Co2AuNiAs2 (P-62m)

Co2AuNiAs2 was built from Co2PtNiAs2 (P-62m; itself made from CoNiAs by substitution) by replacing Pt by Au.

Method
Structure relaxed by PBE in the program VASP. Also run on that structure: r2SCAN (VASP). Relaxed separately: the machine-learned potential PET-OMat-S.

Computing times, on virtual CPUs of a shared server
Method | k-points | One run
PBE (VASP) | 6×6×5 | 2.2 min on 4 CPUs
r2SCAN (VASP) | 6×6×5 | 4.8 min on 8 CPUs
PET-OMat-S | n/a | under 1 s on 1 CPU
One run is the wall time to compute the 18-atom cell from scratch, at fixed geometry with those k-points, plus any analysis of its bands, orbitals and charges, which differs between methods.

A machine-learned potential finds that this structure, once disturbed, distorts and gains at least 184 meV per atom. The density of states is a broadened average over interpolated bands, and can be 20% or more from the value at the Fermi level itself. The properties listed below are for a state with no moment on Co or Ni. A review of the runs doubts the density of states, as the average over energy may be far from the value at the Fermi level itself, and can even change the other way.

Structure
Hexagonal, P-62m (No. 189), with a = 6.697 Å, c = 6.452 Å
Co 6i (0, 0.6383, 0.220)
Ni 3f (0, 0.3055, 0)
As 2c (1/3, 2/3, 0), 2e (0, 0, 0.204), 2d (1/3, 2/3, 1/2)
Au 3g (0, 0.2774, 1/2)

Properties
Property | PBE | PET-OMat-S | r2SCAN
Formation energy (eV/atom) | 0.153 | 0.153 | n/a
Volume per atom (Å³) | 13.92 | 14.02 | n/a
Density of states within 0.4 eV of E_F (states/eV per atom) | 0.89 | n/a | 0.79

It has no band gap in PBE, and the states at the Fermi level are mainly Co d.

Stability
At 0 K, PET-OMat-S finds it unstable, with imaginary vibration at the zone centre (down to 82i cm⁻¹). In PBE it is unstable against its elements.